Relaxed structures: RbCrS2O8

In RbCrS2O8, every S atom was replaced by Se or Te. Each began in the structure of RbCrS2O8, and the atoms and the lattice relaxed within its symmetry.

RbCrS2O8 (P-3), spin-polarized, relaxed in vdW-DF2 (VASP):
{"group": "P-3", "cell": {"a": 4.876, "c": 8.434}, "sites": [["Cr", "1b", 0, 0, 0.5], ["O", "2d", "1/3", "2/3", 0.1227], ["O", "6g", 0.0614, 0.3568, 0.3567], ["Rb", "1a", 0, 0, 0], ["S", "2d", "1/3", "2/3", 0.2971]]}

RbCrSe2O8 (P-3), spin-polarized, relaxed in PBEsol (VASP):
{"group": "P-3", "cell": {"a": 4.956, "c": 8.597}, "sites": [["Cr", "1b", 0, 0, 0.5], ["O", "2d", "1/3", "2/3", 0.1129], ["O", "6g", 0.0271, 0.3283, 0.3637], ["Rb", "1a", 0, 0, 0], ["Se", "2d", "1/3", "2/3", 0.3033]]}

RbCrSe2O8 (P-3), spin-polarized, relaxed in vdW-DF2 (VASP):
{"group": "P-3", "cell": {"a": 5.085, "c": 8.589}, "sites": [["Cr", "1b", 0, 0, 0.5], ["O", "2d", "1/3", "2/3", 0.103], ["O", "6g", 0.0267, 0.3279, 0.3592], ["Rb", "1a", 0, 0, 0], ["Se", "2d", "1/3", "2/3", 0.2976]]}

RbCrTe2O8 (P-3), spin-polarized, relaxed in PBEsol (VASP):
{"group": "P-3", "cell": {"a": 5.155, "c": 8.782}, "sites": [["Cr", "1b", 0, 0, 0.5], ["O", "2d", "1/3", "2/3", 0.1047], ["O", "6g", 0.0015, 0.3038, 0.3699], ["Rb", "1a", 0, 0, 0], ["Te", "2d", "1/3", "2/3", 0.311]]}

RbCrTe2O8 (P-3), spin-polarized, relaxed in vdW-DF2 (VASP) (doubtful: it relaxed to a cell whose proportions differ from the given one's by over 8%):
{"group": "P-3", "cell": {"a": 5.317, "c": 8.625}, "sites": [["Cr", "1b", 0, 0, 0.5], ["O", "2d", "1/3", "2/3", 0.0861], ["O", "6g", 0.0101, 0.3062, 0.3622], ["Rb", "1a", 0, 0, 0], ["Te", "2d", "1/3", "2/3", 0.2996]]}

RbCrSe2O8 (P-3), held on the lattice of RbCrS2O8, spin-polarized, relaxed in HSE06 (VASP):
{"group": "P-3", "cell": {"a": 4.827, "c": 8.511}, "sites": [["Cr", "1b", 0, 0, 0.5], ["O", "2d", "1/3", "2/3", 0.1077], ["O", "6g", 0.0232, 0.333, 0.3597], ["Rb", "1a", 0, 0, 0], ["Se", "2d", "1/3", "2/3", 0.297]]}

RbCrSe2O8 (P-3), held on the lattice of RbCrS2O8, spin-polarized, relaxed in PBEsol (VASP):
{"group": "P-3", "cell": {"a": 4.794, "c": 8.354}, "sites": [["Cr", "1b", 0, 0, 0.5], ["O", "2d", "1/3", "2/3", 0.0993], ["O", "6g", 0.0094, 0.3257, 0.3581], ["Rb", "1a", 0, 0, 0], ["Se", "2d", "1/3", "2/3", 0.2948]]}

RbCrSe2O8 (P-3), held on the lattice of RbCrS2O8, spin-polarized, relaxed in vdW-DF2 (VASP):
{"group": "P-3", "cell": {"a": 4.875, "c": 8.434}, "sites": [["Cr", "1b", 0, 0, 0.5], ["O", "2d", "1/3", "2/3", 0.0926], ["O", "6g", 0.0058, 0.3252, 0.3547], ["Rb", "1a", 0, 0, 0], ["Se", "2d", "1/3", "2/3", 0.29]]}
